Computed properties of Zn4CdIn3Ga4 (I4mm)

This crystal was derived from ZnInGa (P4/nmm) by replacing 25% of the In by Cd in an ordered pattern.

The geometry is from r2SCAN (our DFT code, 500 eV cutoff) under symmetry constraints. Values from the machine-learned potential PET-MAD-S 1.6 and vdW-DF3-opt2 (Quantum ESPRESSO) follow a separate relaxation.

Computing times, on virtual CPUs of a shared AMD EPYC server
Method | k-points | One run
r2SCAN (our DFT code) | 5×5×5 | 87 s on 1 CPU
r2SCAN (VASP) | 5×5×5 | not given
vdW-DF3-opt2 (Quantum ESPRESSO) | 5×5×5 | not given
r2SCAN+D3(BJ)-ATM (our DFT code) | 5×5×5 | 47 s on 1 CPU
HSE06 (our DFT code) | 5×5×5 | 2.4 min on 6 CPUs
PET-MAD-S 1.6 | n/a | under 1 s on 1 CPU
One run is the wall time to compute the 12-atom cell from scratch, at fixed geometry with those k-points, plus any analysis of its bands, orbitals and charges, which differs between methods.

vdW-DF3-opt2 is a nonlocal van der Waals functional of the third generation, whose exchange and kernel were fitted together to molecular dimers. The density of states is a broadened average over interpolated bands, and can be 20% or more from the value at the Fermi level itself.

The crystal is tetragonal (I4mm). Its primitive cell in fractional coordinates:
a, b, c = 5.706, 5.706, 8.188 Å; α, β, γ = 110.39°, 110.39°, 90°
Zn 0.8704 0.8704 0.2408
Zn 0.3734 0.3734 0.2467
Zn 0.6289 0.1289 0.7579
Zn 0.1289 0.6289 0.7579
Ga 0.0015 0.0015 0.9991
Ga 0.4976 0.4976 0.9991
Ga 0.0015 0.4976 0.9991
Ga 0.4976 0.0015 0.9991
Cd 0.0634 0.0634 0.6267
In 0.5677 0.5677 0.6355
In 0.4345 0.9345 0.369
In 0.9345 0.4345 0.369

Property | Method and value
Formation energy (eV/atom) | r2SCAN gives 0.080, PET-MAD-S 1.6 gives 0.063, vdW-DF3-opt2 gives 0.050
Volume per atom (Å³) | r2SCAN gives 19.33, PET-MAD-S 1.6 gives 19.25, vdW-DF3-opt2 gives 19.64
Bulk modulus (GPa) | PET-MAD-S 1.6 gives 52
Density of states within 0.4 eV of E_F (states/eV per atom) | r2SCAN gives 0.37, vdW-DF3-opt2 gives 0.42

It has no band gap in r2SCAN. It has none in HSE06 either.

At 0 K, PET-MAD-S 1.6 finds no imaginary vibration in a supercell of 48 atoms. In r2SCAN it is unstable against its elements.